La4RhLi3 (Pmm2)

This crystal was modelled from La4RhCu3 (Pmm2) by replacing Cu by Li.

Structure relaxed by PBEsol in a DFT program. Relaxed separately: the hybrid HSEsol and the machine-learned potential PET-MAD-S 1.6.

Computing times, on virtual CPUs of a shared AMD EPYC server
Method | k-points | One run
PBEsol | 9×8×4 | 92 s on 1 CPU
r2SCAN | 9×8×4 | 91 s on 1 CPU
HSEsol | 7×7×3 | 2.3 min on 4 CPUs
PET-MAD-S 1.6 | n/a | under 1 s on 1 CPU
PBEsol+DMFT (w2dynamics) | 10×8×4 | not given
One run is the wall time to compute the 8-atom cell from scratch, at fixed geometry with those k-points, plus any analysis of its bands, orbitals and charges, which differs between methods. DMFT's k-points and times are for primitive cells, which can have fewer atoms, and one run covers its bands and all the iterations of its loop.

A machine-learned potential finds that this structure, once disturbed, distorts and gains at least 11 meV per atom. HSEsol tends to make a metal's bands too wide and its moments too large, so a GGA is often nearer to measurement. HSEsol is HSE06's screened hybrid on PBEsol in place of PBE. The density of states is a broadened average over interpolated bands, and can be 20% or more from the value at the Fermi level itself.

data_La4RhLi3
_symmetry_space_group_name_H-M 'Pmm2'
_symmetry_Int_Tables_number 25
_cell_length_a 3.745
_cell_length_b 4.914
_cell_length_c 11.779
_cell_angle_alpha 90
_cell_angle_beta 90
_cell_angle_gamma 90
loop_
_atom_site_label
_atom_site_fract_x
_atom_site_fract_y
_atom_site_fract_z
Li1 0 0.5 0.5971
Li2 0.5 0 0.2085
Li3 0.5 0.5 0.0768
Rh1 0 0 0.7121
La1 0 0 0.9447
La2 0 0.5 0.3256
La3 0.5 0 0.5365
La4 0.5 0.5 0.7945

At 0 K, PBEsol finds no imaginary vibration at the zone centre, though PET-MAD-S 1.6 finds it unstable, with imaginary vibration in a supercell of 32 atoms (down to 61i cm⁻¹).

Property | PBEsol | HSEsol | PET-MAD-S 1.6
Formation energy (eV/atom) | −0.046 | n/a | −0.135
Volume per atom (Å³) | 27.10 | 28.13 | 27.32
Bulk modulus (GPa) | 25 | n/a | 31
Density of states at E_F (states/eV per atom) | 1.08 | 0.76 | n/a
Shear modulus (GPa) | 9 | n/a | 7
Debye temperature from elasticity (K) | 145 | n/a | 126

It has no band gap in PBEsol, and the states at the Fermi level are mainly La d. It has none in HSEsol either. Dynamical mean-field theory (PBEsol+DMFT in w2dynamics; U = 4.5 eV and J = 0.67 eV on Rh d; no 4f states) describes the paramagnet at 600 K. Such results depend on U and J. The paramagnet is a Fermi liquid. It has a mass enhancement of 1.0 and no large unscreened d moment.